Relaxed structures: Ba2In2O5

A uniaxial stress strained Ba2In2O5 along [001]. Positive strain is tensile. The atoms and the rest of the lattice relaxed, so that the only stress is the imposed one.

Ba2In2O5 (Ima2), relaxed in PBE (GPAW):
{"group": "Ima2", "cell": {"a": 16.843, "b": 6.221, "c": 6.045}, "sites": [["Ba", "8c", 0.1092, 0.5174, 0.0075], ["In", "4a", 0, 0, 0.0022], ["In", "4b", 0.25, 0.0654, 0.0333], ["O", "4b", 0.25, 0.1315, 0.3767], ["O", "8c", 0.0085, 0.2453, 0.2563], ["O", "8c", 0.138, 0.5567, 0.4771]]}

Ba2In2O5 (Ima2), +0.5% uniaxial strain along [001], relaxed in PBE (GPAW):
{"group": "Ima2", "cell": {"a": 16.809, "b": 6.217, "c": 6.075}, "sites": [["Ba", "8c", 0.1091, 0.0173, 0.4919], ["In", "4a", 0, 0, 0.9975], ["In", "4b", 0.25, 0.5656, 0.4665], ["O", "4b", 0.25, 0.6321, 0.1247], ["O", "8c", 0.0086, 0.7452, 0.2434], ["O", "8c", 0.1379, 0.057, 0.0234]]}

Ba2In2O5 (Ima2), +1% uniaxial strain along [001], relaxed in PBE (GPAW):
{"group": "Ima2", "cell": {"a": 16.774, "b": 6.213, "c": 6.105}, "sites": [["Ba", "8c", 0.1091, 0.5172, 0.0088], ["In", "4a", 0, 0, 0.0028], ["In", "4b", 0.25, 0.0657, 0.0337], ["O", "4b", 0.25, 0.1327, 0.3738], ["O", "8c", 0.0086, 0.2451, 0.2569], ["O", "8c", 0.1379, 0.5574, 0.4761]]}

Ba2In2O5 (Ima2), +1.5% uniaxial strain along [001], relaxed in PBE (GPAW):
{"group": "Ima2", "cell": {"a": 16.738, "b": 6.21, "c": 6.135}, "sites": [["Ba", "8c", 0.1091, 0.017, 0.4906], ["In", "4a", 0, 0, 0.9969], ["In", "4b", 0.25, 0.5659, 0.4661], ["O", "4b", 0.25, 0.6334, 0.1276], ["O", "8c", 0.0087, 0.7449, 0.2428], ["O", "8c", 0.1378, 0.0577, 0.0243]]}

Ba2In2O5 (Ima2), +1.5% uniaxial strain along [001], other dimensions held, relaxed in PBE (GPAW):
{"group": "Ima2", "cell": {"a": 16.844, "b": 6.221, "c": 6.135}, "sites": [["Ba", "8c", 0.109, 0.0173, 0.4915], ["In", "4a", 0, 0, 0.9973], ["In", "4b", 0.25, 0.5663, 0.4657], ["O", "4b", 0.25, 0.6327, 0.1264], ["O", "8c", 0.0083, 0.7452, 0.2433], ["O", "8c", 0.138, 0.0566, 0.0234]]}
